Relaxed structures: WMoO6

The amount of N in WMoO6 was varied, by putting it in place of one O atom (site 6 of 6) in cells of 32 and 16 atoms. In each cell the atoms and the lattice relaxed.

N substituting for O (site 6 of 6) in WMoO6 (P21/m), 4.17% N, spin-polarized, relaxed in rev-vdW-DF2 (VASP):
32
Lattice="-3.7393 -3.8741 -0.0448 -3.7393 3.8741 0.0448 3.7393 -0.2743 -14.1386" pbc="T T T"
O -0.95 -0.293 -13.249
O 2.82 -0.293 -13.249
O 0.935 -2.169 -12.948
N 0.935 1.691 -12.843
W 0.935 -0.172 -12.678
W -2.805 -0.139 -12.686
O -2.805 -0.299 -10.976
O 0.935 -0.139 -10.956
O -0.869 -2.152 -10.204
O -1.001 1.722 -10.16
Mo -0.929 -2.311 -8.528
Mo -0.94 1.563 -8.484
O -4.678 -0.192 -8.268
O -0.931 -0.192 -8.268
O -2.805 -2.055 -8.04
O -2.805 1.813 -7.945
O -0.937 -2.083 -6.151
O -0.932 1.791 -6.106
O 0.935 -0.074 -5.853
O -2.805 -0.076 -5.847
Mo -2.805 -1.831 -5.629
Mo -2.805 2.045 -5.589
O -2.805 -1.988 -3.954
O -2.805 1.889 -3.913
O -4.663 -0.044 -3.183
O -0.946 -0.044 -3.183
W -4.671 -0.161 -1.477
W -0.938 -0.161 -1.477
O -4.652 -1.978 -1.266
O -4.696 1.896 -1.221
O -6.544 -0.007 -0.953
O -2.805 0.051 -0.933

N substituting for O (site 6 of 6) in WMoO6 (P21/m), 8.33% N, spin-polarized, relaxed in rev-vdW-DF2 (VASP):
16
Lattice="-3.7451 0 0 0 -3.8752 -0.0374 0 0.2417 14.1736" pbc="T T T"
O -0.936 0.003 0.91
N -2.809 -1.91 1.156
W -2.809 -3.822 1.443
O -2.809 0.037 3.203
O -0.936 -1.902 3.964
Mo -0.936 -2.059 5.641
O -0.936 0.061 5.896
O -2.809 -1.807 6.153
O -0.936 -1.824 8.015
O -2.809 -3.692 8.272
Mo -2.809 -1.571 8.531
O -2.809 -1.725 10.207
O -0.936 -3.659 10.939
W -0.936 0.112 12.683
O -0.936 -1.712 12.909
O -2.809 -3.599 13.166
